Crystal record: Ga5N4As (R3m)

Ga5N4As was modelled from Ga5P4As (R3m; itself made from GaP by substitution) by replacing P by N.

Method
Structure relaxed by PBEsol in the program VASP. Relaxed separately: the machine-learned potential PET-OMat-S.

Computing times, on virtual CPUs of a shared server
Method | k-points | One run
PBEsol (VASP) | 10×10×10 | 3 min on 8 CPUs
PET-OMat-S | n/a | under 1 s on 1 CPU
One run is the wall time to compute the 10-atom cell from scratch, at fixed geometry with those k-points, plus any analysis of its bands, orbitals and charges, which differs between methods.

The density of states is a broadened average over interpolated bands, and can be 20% or more from the value at the Fermi level itself.

Properties
Property | PBEsol | PET-OMat-S
Formation energy (eV/atom) | −0.342 | −0.282
Volume per atom (Å³) | 13.22 | 13.65
Bulk modulus (GPa) | n/a | 124
Density of states at E_F (states/eV per atom) | 0.18 | n/a

It has no band gap in PBEsol. The tight-binding model GFN1-xTB disagrees on the volume per atom, giving 15.02 Å³. Local-orbital PBE in the program CP2K has no result, as it failed a test of convergence.

Stability
At 0 K, PET-OMat-S finds no imaginary vibration in a supercell of 40 atoms.

Structure
The crystal is trigonal (R3m). Its primitive cell in extended XYZ format, in Å:
10
Lattice="1.6495 2.857 0 -1.6495 2.857 0 0 -1.9047 14.0227" pbc="T T T"
N 0 3.809 11.562
N 0 1.905 9.001
N 0 0 6.434
N 0 3.809 3.863
Ga 0 3.809 13.489
Ga 0 1.905 10.949
Ga 0 0 8.393
Ga 0 3.809 5.84
Ga 0 1.905 3.286
As 0 1.905 0.802